Relaxed structures: HfNbCN

One point defect at a time was put into HfNbCN: N vacancy; Hf vacancy; N interstitial. The perfect cell has 32 atoms. Its lattice was held, and the atoms relaxed.

A neutral N interstitial in HfNbCN (P-6m2), 32-atom cell, relaxed in PBEsol (VASP):
33
Lattice="6.2018 0 0 -3.1009 5.3709 0 0 0 10.7651" pbc="T T T"
Nb 0.036 1.815 0.023
Nb 3.158 1.812 0.008
Nb -1.499 4.5 0.023
Nb 1.594 4.513 0.023
C 3.178 0.005 1.331
C -1.47 2.697 1.331
C 1.566 2.731 1.302
C 0.063 0.018 1.362
Hf 1.656 0.975 2.564
Hf 3.132 3.531 2.564
Hf 4.714 0.913 2.666
Hf 0.033 3.616 2.679
N 3.074 0.061 4.142
N 0.3 0.66 4.099
N -1.57 2.76 4.142
N 2.726 4.862 4.099
N 1.501 2.769 4.176
Nb 3.065 1.865 5.418
Nb -1.649 4.587 5.386
Nb -0.054 2.001 5.55
Nb 1.388 4.499 5.55
N -0.038 0.076 6.692
N 3.016 0.091 6.741
N 4.577 2.795 6.741
N 1.549 2.741 6.776
Hf 1.537 0.949 8.174
Hf 4.652 0.949 8.173
Hf -0.006 3.639 8.217
Hf 3.095 3.647 8.174
C 0.023 0.041 9.495
C 3.126 0.049 9.486
C -1.534 2.721 9.486
C 1.575 2.725 9.498
